Crystal record: Cu2MnZrO4 (Amm2)

Cu2MnZrO4 was modelled from Cu2MnZrS4 (I-42m) by replacing S by O.

PBEsol: plane-wave DFT, gave the structure
HSE06: hybrid DFT, relaxed for itself

Computing times, on virtual CPUs of a shared AMD EPYC server
Method | k-points | One run
PBEsol | 7×7×5 | 2.6 min on 1 CPU
HSE06 | 7×7×5 | 98 s on 16 CPUs
PBEsol+DMFT (w2dynamics) | 8×8×8 | not given
One run is the wall time to compute the 16-atom cell from scratch, at fixed geometry with those k-points, plus any analysis of its bands, orbitals and charges, which differs between methods. DMFT's k-points and times are for primitive cells, which can have fewer atoms, and one run covers its bands and all the iterations of its loop.

To within 0.02 Å, the relaxed crystal has the higher symmetry I-42m. A machine-learned potential finds that this structure, once disturbed, distorts and gains at least 11 meV per atom. In a test of crystals so near a higher symmetry, about one in twenty had stopped over 1 meV per atom short of its minimum. PBEsol often misses the gap of magnetic compounds like this one. The formation energy's elemental references include antiferromagnetic fcc Mn. The density of states is a broadened average over interpolated bands, and can be 20% or more from the value at the Fermi level itself. Bulk Cu2MnZrO4 was computed with one antiparallel order, which can lower its symmetry. At its relaxed geometry under PBEsol, the parallel order ends within 15 meV per magnetic atom, so the true order is left open.

The crystal is orthorhombic (Amm2). Its primitive cell in POSCAR format:
Cu2MnZrO4
1.0
-2.4109 2.4109 4.297
2.4109 -2.4109 4.297
4.8259 4.8259 0
O Mn Cu Zr
8 2 4 2
Direct
0.8713 0.3737 0
0.3778 0.3778 0.2486
0.3737 0.8713 0
0.8777 0.8777 0.2516
0.3714 0.8739 0.5
0.8777 0.8777 0.7484
0.8739 0.3714 0.5
0.3778 0.3778 0.7514
0.9996 0.9996 0
0.4999 0.4999 0.5
0.9998 0.4997 0.2499
0.4997 0.9998 0.2499
0.4997 0.9998 0.7501
0.9998 0.4997 0.7501
0.5001 0.5001 0
0.0002 0.0002 0.5

At 0 K, PBEsol finds it unstable, with imaginary vibration at the zone centre (down to 73i cm⁻¹).

Formation energy (eV/atom): PBEsol gives −1.538, HSE06 gives −1.776
Volume per atom (Å³): PBEsol gives 12.50, HSE06 gives 13.16
Density of states within 0.4 eV of E_F (states/eV per atom): PBEsol gives 0.32

It has no band gap in PBEsol, and the states at the Fermi level are mainly Cu d and Mn d. Dynamical mean-field theory (PBEsol+DMFT in w2dynamics; U = 6.8 eV and J = 0.76 eV on Mn d; a static U of 8 eV on O p) describes the paramagnet at 600 K. Such results depend on U and J, and a gap is typically 0.6 eV off. The paramagnet is an insulator, whose states are 4% Mn d just below the gap and 0% just above. It has a gap of about 0.8 eV and unscreened d moments of up to 4.8 μB.